Relaxed structures: PdSi

In PdSi at 1.5 GPa, every Pd atom was replaced by Ti, Co, Ir or Pt. Each began in the structure of PdSi, and the atoms and the lattice relaxed at 1.5 GPa within its symmetry.

PdSi (Pm-3m), at 1.5 GPa, relaxed in PBE (GPAW):
{"group": "Pm-3m", "cell": {"a": 3.057}, "sites": [["Pd", "1a", 0, 0, 0], ["Si", "1b", 0.5, 0.5, 0.5]]}

PdSi (Pm-3m), at 1.5 GPa, relaxed in r2SCAN (VASP):
{"group": "Pm-3m", "cell": {"a": 3.032}, "sites": [["Pd", "1a", 0, 0, 0], ["Si", "1b", 0.5, 0.5, 0.5]]}

TiSi (Pm-3m), at 1.5 GPa, relaxed in PBEsol (VASP):
{"group": "Pm-3m", "cell": {"a": 3.067}, "sites": [["Si", "1b", 0.5, 0.5, 0.5], ["Ti", "1a", 0, 0, 0]]}

TiSi (Pm-3m), at 1.5 GPa, relaxed in PBE (GPAW):
{"group": "Pm-3m", "cell": {"a": 3.102}, "sites": [["Si", "1b", 0.5, 0.5, 0.5], ["Ti", "1a", 0, 0, 0]]}

TiSi (Pm-3m), at 1.5 GPa, relaxed in r2SCAN (VASP):
{"group": "Pm-3m", "cell": {"a": 3.089}, "sites": [["Si", "1b", 0.5, 0.5, 0.5], ["Ti", "1a", 0, 0, 0]]}

CoSi (Pm-3m), at 1.5 GPa, spin-polarized, relaxed in PBEsol (VASP):
{"group": "Pm-3m", "cell": {"a": 2.746}, "sites": [["Co", "1a", 0, 0, 0], ["Si", "1b", 0.5, 0.5, 0.5]]}

CoSi (Pm-3m), at 1.5 GPa, spin-polarized, relaxed in PBE (GPAW):
{"group": "Pm-3m", "cell": {"a": 2.787}, "sites": [["Co", "1a", 0, 0, 0], ["Si", "1b", 0.5, 0.5, 0.5]]}

CoSi (Pm-3m), at 1.5 GPa, spin-polarized, relaxed in r2SCAN (VASP):
{"group": "Pm-3m", "cell": {"a": 2.756}, "sites": [["Co", "1a", 0, 0, 0], ["Si", "1b", 0.5, 0.5, 0.5]]}

IrSi (Pm-3m), at 1.5 GPa, relaxed in PBEsol (VASP):
{"group": "Pm-3m", "cell": {"a": 2.974}, "sites": [["Ir", "1a", 0, 0, 0], ["Si", "1b", 0.5, 0.5, 0.5]]}

IrSi (Pm-3m), at 1.5 GPa, relaxed in PBE (GPAW):
{"group": "Pm-3m", "cell": {"a": 3.001}, "sites": [["Ir", "1a", 0, 0, 0], ["Si", "1b", 0.5, 0.5, 0.5]]}

IrSi (Pm-3m), at 1.5 GPa, relaxed in r2SCAN (VASP):
{"group": "Pm-3m", "cell": {"a": 2.978}, "sites": [["Ir", "1a", 0, 0, 0], ["Si", "1b", 0.5, 0.5, 0.5]]}

PtSi (Pm-3m), at 1.5 GPa, relaxed in PBEsol (VASP):
{"group": "Pm-3m", "cell": {"a": 3.041}, "sites": [["Pt", "1a", 0, 0, 0], ["Si", "1b", 0.5, 0.5, 0.5]]}

PtSi (Pm-3m), at 1.5 GPa, relaxed in PBE (GPAW):
{"group": "Pm-3m", "cell": {"a": 3.076}, "sites": [["Pt", "1a", 0, 0, 0], ["Si", "1b", 0.5, 0.5, 0.5]]}

PtSi (Pm-3m), at 1.5 GPa, relaxed in r2SCAN (VASP):
{"group": "Pm-3m", "cell": {"a": 3.049}, "sites": [["Pt", "1a", 0, 0, 0], ["Si", "1b", 0.5, 0.5, 0.5]]}
